Relaxed structures: ZrSiC2

Biaxial strain was applied to ZrSiC2 in the (0001) plane. Positive strain is tensile. Indices refer to the conventional cell of the ordered crystal (P63mc). The atoms and the rest of the lattice relaxed, so that the only stress is the imposed one.

ZrSiC2 (P63mc), -1% biaxial strain in the (0001) plane, relaxed in PBEsol (Quantum ESPRESSO):
{"group": "P6_3mc", "cell": {"a": 3.252, "c": 11.292}, "sites": [["C", "2a", 0, 0, 0.0186], ["C", "2b", "1/3", "2/3", 0.236], ["Si", "2a", 0, 0, 0.1868], ["Zr", "2b", "1/3", "2/3", 0.4346]]}

ZrSiC2 (P63mc), -2% biaxial strain in the (0001) plane, relaxed in PBEsol (Quantum ESPRESSO):
{"group": "P6_3mc", "cell": {"a": 3.219, "c": 11.35}, "sites": [["C", "2a", 0, 0, 0.0194], ["C", "2b", "1/3", "2/3", 0.2359], ["Si", "2a", 0, 0, 0.1868], ["Zr", "2b", "1/3", "2/3", 0.4339]]}

ZrSiC2 (P63mc), -3% biaxial strain in the (0001) plane, relaxed in PBEsol (Quantum ESPRESSO):
{"group": "P6_3mc", "cell": {"a": 3.186, "c": 11.408}, "sites": [["C", "2a", 0, 0, 0.0202], ["C", "2b", "1/3", "2/3", 0.2359], ["Si", "2a", 0, 0, 0.1867], ["Zr", "2b", "1/3", "2/3", 0.4332]]}

ZrSiC2 (P63mc), -3% biaxial strain in the (0001) plane, other dimensions held, relaxed in PBEsol (Quantum ESPRESSO):
{"group": "P6_3mc", "cell": {"a": 3.186, "c": 11.233}, "sites": [["C", "2a", 0, 0, 0.0199], ["C", "2b", "1/3", "2/3", 0.2357], ["Si", "2a", 0, 0, 0.1871], ["Zr", "2b", "1/3", "2/3", 0.4333]]}
